Computed properties of GdNiGa (P-62m)

This crystal was modelled from GdNiAl (P-62m) by replacing Al by Ga.

VASP relaxed the cell in PBEsol, with PBE PAW potentials (Ni, Ga_d, Gd), a 500 eV cutoff, Gaussian smearing of 0.1 eV. That geometry also served for r2SCAN (VASP). A copy was also relaxed with the machine-learned potential SevenNet-0.

Computing times, on virtual CPUs of a shared Intel Xeon server
Method | k-points | One run
PBEsol (VASP) | 5×5×8 | 5.3 min on 16 CPUs
r2SCAN (VASP) | 5×5×8 | 13 min on 8 CPUs
SevenNet-0 | n/a | under 1 s on 1 CPU
One run is the wall time to compute the 9-atom cell from scratch, at fixed geometry with those k-points, plus any analysis of its bands, orbitals and charges, which differs between methods.

PBEsol: Without U the 4f levels lie too near the Fermi level. r2SCAN: Without U the 4f levels lie too near the Fermi level. The density of states is a broadened average over interpolated bands, and can be 20% or more from the value at the Fermi level itself. The spins were started parallel, and another order may lie lower. The k-mesh alone can make changes of about 3% in the density of states, so its trend here is hardly resolved.

The crystal is hexagonal, P-62m (No. 189), with a = 6.865 Å, c = 3.843 Å. Its sites are Ga 3g (0, 0.7606, 1/2); Ni 1a (0, 0, 0), 2d (1/3, 2/3, 1/2); Gd 3f (0, 0.4161, 0).

Property | PBEsol | SevenNet-0 | r2SCAN
Formation energy (eV/atom) | −0.644 | −0.635 | n/a
Spin moment per atom (μB) | 2.37 | n/a | 2.46
Volume per atom (Å³) | 17.43 | 18.31 | n/a
Bulk modulus (GPa) | n/a | 92 | n/a
Density of states within 0.4 eV of E_F (states/eV per atom) | 0.71 | n/a | 0.65

It has no band gap in PBEsol. r2SCAN-L in the program VASP has no result, as it failed a test of convergence.

At 0 K, SevenNet-0 finds no imaginary vibration in a supercell of 72 atoms.